Relaxed structures: Zn4Cu3

A uniaxial stress strained Zn4Cu3 along [110]. Positive strain is tensile. The atoms and the rest of the lattice relaxed, so that the only stress is the imposed one.

Zn4Cu3 (I4/mmm), relaxed in r2SCAN:
{"group": "I4/mmm", "cell": {"a": 2.976, "c": 20.094}, "sites": [["Cu", "2a", 0, 0, 0], ["Cu", "4e", 0, 0, 0.2836], ["Zn", "4e", 0, 0, 0.1487], ["Zn", "4e", 0, 0, 0.4299]]}

Zn4Cu3 (I4/mmm), relaxed in PBEsol:
{"group": "I4/mmm", "cell": {"a": 2.968, "c": 19.99}, "sites": [["Cu", "2a", 0, 0, 0], ["Cu", "4e", 0, 0, 0.2837], ["Zn", "4e", 0, 0, 0.1487], ["Zn", "4e", 0, 0, 0.4298]]}

Zn4Cu3 (I4/mmm), -3% uniaxial strain along [110], relaxed in r2SCAN:
{"group": "Fmmm", "cell": {"a": 4.083, "b": 4.135, "c": 20.977}, "sites": [["Cu", "4a", 0, 0, 0], ["Cu", "8i", 0, 0, 0.2834], ["Zn", "8i", 0, 0, 0.1486], ["Zn", "8i", 0, 0, 0.43]]}

Zn4Cu3 (I4/mmm), -3% uniaxial strain along [110], relaxed in PBEsol:
{"group": "Fmmm", "cell": {"a": 4.07, "b": 4.113, "c": 20.955}, "sites": [["Cu", "4a", 0, 0, 0], ["Cu", "8i", 0, 0, 0.2834], ["Zn", "8i", 0, 0, 0.1487], ["Zn", "8i", 0, 0, 0.4299]]}

Zn4Cu3 (I4/mmm), -1.5% uniaxial strain along [110], relaxed in r2SCAN:
{"group": "Fmmm", "cell": {"a": 4.146, "b": 4.177, "c": 20.488}, "sites": [["Cu", "4a", 0, 0, 0], ["Cu", "8i", 0, 0, 0.2836], ["Zn", "8i", 0, 0, 0.1487], ["Zn", "8i", 0, 0, 0.4299]]}

Zn4Cu3 (I4/mmm), -1.5% uniaxial strain along [110], relaxed in PBEsol:
{"group": "Fmmm", "cell": {"a": 4.133, "b": 4.164, "c": 20.397}, "sites": [["Cu", "4a", 0, 0, 0], ["Cu", "8i", 0, 0, 0.2836], ["Zn", "8i", 0, 0, 0.1487], ["Zn", "8i", 0, 0, 0.4298]]}

Zn4Cu3 (I4/mmm), +1.5% uniaxial strain along [110], relaxed in r2SCAN:
{"group": "Fmmm", "cell": {"a": 4.217, "b": 4.272, "c": 19.905}, "sites": [["Cu", "4a", 0, 0, 0], ["Cu", "8i", 0, 0, 0.2837], ["Zn", "8i", 0, 0, 0.1488], ["Zn", "8i", 0, 0, 0.4298]]}

Zn4Cu3 (I4/mmm), +1.5% uniaxial strain along [110], relaxed in PBEsol:
{"group": "Fmmm", "cell": {"a": 4.207, "b": 4.259, "c": 19.786}, "sites": [["Cu", "4a", 0, 0, 0], ["Cu", "8i", 0, 0, 0.2838], ["Zn", "8i", 0, 0, 0.1488], ["Zn", "8i", 0, 0, 0.4297]]}

Zn4Cu3 (I4/mmm), +3% uniaxial strain along [110], relaxed in r2SCAN:
{"group": "Fmmm", "cell": {"a": 4.238, "b": 4.335, "c": 19.629}, "sites": [["Cu", "4a", 0, 0, 0], ["Cu", "8i", 0, 0, 0.2839], ["Zn", "8i", 0, 0, 0.1488], ["Zn", "8i", 0, 0, 0.4297]]}

Zn4Cu3 (I4/mmm), +3% uniaxial strain along [110], relaxed in PBEsol:
{"group": "Fmmm", "cell": {"a": 4.246, "b": 4.322, "c": 19.382}, "sites": [["Cu", "4a", 0, 0, 0], ["Cu", "8i", 0, 0, 0.284], ["Zn", "8i", 0, 0, 0.1486], ["Zn", "8i", 0, 0, 0.4296]]}

Zn4Cu3 (I4/mmm), +3% uniaxial strain along [110], other dimensions held, relaxed in r2SCAN:
{"group": "Fmmm", "cell": {"a": 4.209, "b": 4.335, "c": 20.096}, "sites": [["Cu", "4a", 0, 0, 0], ["Cu", "8i", 0, 0, 0.2836], ["Zn", "8i", 0, 0, 0.1492], ["Zn", "8i", 0, 0, 0.4299]]}

Zn4Cu3 (I4/mmm), +3% uniaxial strain along [110], other dimensions held, relaxed in PBEsol:
{"group": "Fmmm", "cell": {"a": 4.196, "b": 4.322, "c": 19.994}, "sites": [["Cu", "4a", 0, 0, 0], ["Cu", "8i", 0, 0, 0.2836], ["Zn", "8i", 0, 0, 0.1492], ["Zn", "8i", 0, 0, 0.4298]]}
